Orthorhombic Sr4Au6AlGa from first principles

Sr4Au6AlGa was modelled from Sr2Au3Ga (Pmm2) by replacing 50% of the Ga by Al in an ordered pattern.

r2SCAN: meta-GGA DFT, gave the structure
HSE06: hybrid DFT, relaxed for itself
PBEsol: plane-wave DFT, relaxed for itself

Computing times, on virtual CPUs of a shared Intel Xeon server
Method | k-points | One run
r2SCAN | 5×5×5 | 3.3 min on 2 CPUs
PBEsol | 5×5×5 | 4.6 min on 1 CPU
r2SCAN+SOC | 5×5×5 | 5.1 min on 6 CPUs
HSE06 | 5×5×5 | 3.7 min on 8 CPUs
HSE12s | 5×5×5 | 4.6 min on 8 CPUs
One run is the wall time to compute the 12-atom cell from scratch, at fixed geometry with those k-points, plus any analysis of its bands, orbitals and charges, which differs between methods.

A machine-learned potential finds that this structure, once disturbed, distorts and gains at least 9 meV per atom. HSE06 tends to make a metal's bands too wide and its moments too large, so a GGA is often nearer to measurement. The density of states is a broadened average over interpolated bands, and can be 20% or more from the value at the Fermi level itself.

The crystal is orthorhombic (Fmm2). Its primitive cell in fractional coordinates:
a, b, c = 6.165, 6.165, 9.043 Å; α, β, γ = 107.34°, 107.34°, 97.22°
Al 0.4069 0.9069 0.8138
Ga 0.9058 0.4058 0.8115
Sr 0.0013 0.0013 0.0027
Sr 0.5013 0.5013 0.0027
Sr 0.4882 0.9882 0.4752
Sr 0.9871 0.4871 0.4752
Au 0.9134 0.9158 0.3292
Au 0.4158 0.4134 0.3292
Au 0.093 0.0834 0.6764
Au 0.5834 0.593 0.6764
Au 0.0659 0.5659 0.1318
Au 0.5636 0.0636 0.1273

At 0 K, r2SCAN finds a vibration that is very soft or unstable.

Formation energy (eV/atom): r2SCAN gives −0.747, HSE06 gives −0.654, PBEsol gives −0.657
Volume per atom (Å³): r2SCAN gives 25.36, HSE06 gives 25.76, PBEsol gives 24.49
Density of states within 0.4 eV of E_F (states/eV per atom): r2SCAN gives 0.51, HSE06 gives 0.46, PBEsol gives 0.53

It has no band gap in r2SCAN. It has none in HSE06 or HSE12s either.